Relaxed structures: Sn2GeSiO8

In Sn2GeSiO8, every Sn atom was replaced by Zr or Hf. Each began in the structure of Sn2GeSiO8, and the atoms and the lattice relaxed within its symmetry.

Zr2GeSiO8 (R3m), relaxed in PBE (VASP):
{"group": "R3m", "cell": {"a": 5.949, "c": 29.254}, "sites": [["Ge", "3a", 0, 0, 0.8739], ["O", "3a", 0, 0, 0.3198], ["O", "3a", 0, 0, 0.814], ["O", "9b", 0.0166, 0.5083, 0.5616], ["O", "9b", 0.0311, 0.5156, 0.0605], ["Si", "3a", 0, 0, 0.3758], ["Zr", "3a", 0, 0, 0.2527], ["Zr", "3a", 0, 0, 0.7475]]}
